Relaxed structures: FeIr2Rh

The outermost plane of Fe on both faces of a (100) film of FeIr2Rh was replaced by Cr, Co or Ru. The film has 16 atoms in its cell. They relaxed, at the in-plane lattice that an earlier step gave it.

A (100) film of FeIr2Rh, about 8 Å thick ({110} on the underlying tetragonal axes), spin-polarized, relaxed in PBEsol:
16
Lattice="7.4569 0 0 0 3.776 0 0 0 18.664" pbc="T T F"
Ir 1.848 0 6.587
Ir 5.609 0 6.587
Rh 0 1.888 6.57
Fe 3.728 1.888 6.569
Fe 0 0 8.356
Rh 3.728 0 8.371
Ir 1.874 1.888 8.383
Ir 5.582 1.888 8.383
Ir 1.854 0 10.281
Ir 5.603 0 10.281
Rh 0 1.888 10.293
Fe 3.728 1.888 10.308
Fe 0 0 12.095
Rh 3.728 0 12.094
Ir 1.881 1.888 12.077
Ir 5.576 1.888 12.077

A (100) film of FeIr2Rh, about 8 Å thick ({110} on the underlying tetragonal axes), spin-polarized, relaxed in r2SCAN:
16
Lattice="7.4569 0 0 0 3.776 0 0 0 18.664" pbc="T T F"
Ir 1.86 0 6.535
Ir 5.597 0 6.535
Rh 0 1.888 6.521
Fe 3.728 1.888 6.48
Fe 0 0 8.364
Rh 3.728 0 8.369
Ir 1.868 1.888 8.359
Ir 5.589 1.888 8.359
Ir 1.86 0 10.305
Ir 5.596 0 10.305
Rh 0 1.888 10.295
Fe 3.728 1.888 10.3
Rh 3.728 0 12.143
Ir 1.868 1.888 12.129
Ir 5.588 1.888 12.129
Fe 0 0 12.184

A (100) film of FeIr2Rh, about 8 Å thick ({110} on the underlying tetragonal axes), with Cr for the outermost Fe, spin-polarized, relaxed in PBEsol:
16
Lattice="7.4569 0 0 0 3.776 0 0 0 18.5252" pbc="T T F"
Ir 1.84 0 6.506
Ir 5.617 0 6.506
Rh 0 1.888 6.466
Cr 3.728 1.888 6.559
Rh 3.728 0 8.24
Fe 0 0 8.279
Ir 1.87 1.888 8.306
Ir 5.587 1.888 8.306
Ir 1.858 0 10.219
Ir 5.599 0 10.219
Fe 3.728 1.888 10.246
Rh 0 1.888 10.285
Cr 0 0 11.966
Ir 1.889 1.888 12.019
Ir 5.568 1.888 12.019
Rh 3.728 0 12.059

A (100) film of FeIr2Rh, about 8 Å thick ({110} on the underlying tetragonal axes), with Cr for the outermost Fe, spin-polarized, relaxed in r2SCAN (doubtful):
16
Lattice="7.4569 0 0 0 3.776 0 0 0 18.5252" pbc="T T F"
Rh 0 1.888 6.405
Cr 3.728 1.888 6.38
Ir 1.775 0 6.477
Ir 5.682 0 6.477
Rh 3.728 0 8.214
Fe 0 0 8.347
Ir 1.858 1.888 8.299
Ir 5.599 1.888 8.299
Ir 1.87 0 10.226
Ir 5.587 0 10.226
Fe 3.728 1.888 10.178
Rh 0 1.888 10.311
Ir 1.954 1.888 12.048
Ir 5.503 1.888 12.048
Cr 0 0 12.146
Rh 3.728 0 12.12

A (100) film of FeIr2Rh, about 8 Å thick ({110} on the underlying tetragonal axes), with Co for the outermost Fe, spin-polarized, relaxed in PBEsol:
16
Lattice="7.4569 0 0 0 3.776 0 0 0 18.5252" pbc="T T F"
Ir 1.876 0 6.523
Ir 5.581 0 6.523
Rh 0 1.888 6.508
Co 3.728 1.888 6.55
Fe 0 0 8.263
Rh 3.728 0 8.327
Ir 1.88 1.888 8.306
Ir 5.577 1.888 8.306
Ir 1.848 0 10.219
Ir 5.609 0 10.219
Rh 0 1.888 10.198
Fe 3.728 1.888 10.263
Co 0 0 11.976
Rh 3.728 0 12.017
Ir 1.852 1.888 12.002
Ir 5.604 1.888 12.002

A (100) film of FeIr2Rh, about 8 Å thick ({110} on the underlying tetragonal axes), with Co for the outermost Fe, spin-polarized, relaxed in r2SCAN (doubtful):
16
Lattice="7.4569 0 0 0 3.776 0 0 0 18.5252" pbc="T T F"
Co 3.728 1.888 6.448
Ir 1.885 0 6.474
Ir 5.572 0 6.474
Rh 0 1.888 6.465
Fe 0 0 8.263
Rh 3.728 0 8.343
Ir 1.879 1.888 8.281
Ir 5.578 1.888 8.281
Ir 1.849 0 10.245
Ir 5.607 0 10.245
Rh 0 1.888 10.182
Fe 3.728 1.888 10.262
Co 0 0 12.077
Rh 3.728 0 12.06
Ir 1.844 1.888 12.051
Ir 5.613 1.888 12.051

A (100) film of FeIr2Rh, about 8 Å thick ({110} on the underlying tetragonal axes), with Ru for the outermost Fe, spin-polarized, relaxed in PBEsol:
16
Lattice="7.4569 0 0 0 3.776 0 0 0 18.5252" pbc="T T F"
Ir 1.85 0 6.5
Ir 5.607 0 6.5
Rh 0 1.888 6.473
Ru 3.728 1.888 6.484
Fe 0 0 8.248
Rh 3.728 0 8.296
Ir 1.869 1.888 8.305
Ir 5.588 1.888 8.305
Ir 1.859 0 10.22
Ir 5.597 0 10.22
Rh 0 1.888 10.229
Fe 3.728 1.888 10.277
Ru 0 0 12.041
Ir 1.879 1.888 12.025
Ir 5.578 1.888 12.025
Rh 3.728 0 12.052

A (100) film of FeIr2Rh, about 8 Å thick ({110} on the underlying tetragonal axes), with Ru for the outermost Fe, spin-polarized, relaxed in r2SCAN (doubtful):
16
Lattice="7.4569 0 0 0 3.776 0 0 0 18.5252" pbc="T T F"
Rh 0 1.888 6.429
Ru 3.728 1.888 6.438
Ir 1.852 0 6.454
Ir 5.605 0 6.454
Fe 0 0 8.244
Rh 3.728 0 8.295
Ir 1.877 1.888 8.283
Ir 5.58 1.888 8.283
Ir 1.852 0 10.242
Ir 5.605 0 10.242
Rh 0 1.888 10.23
Fe 3.728 1.888 10.281
Ru 0 0 12.088
Rh 3.728 0 12.097
Ir 1.876 1.888 12.071
Ir 5.581 1.888 12.071
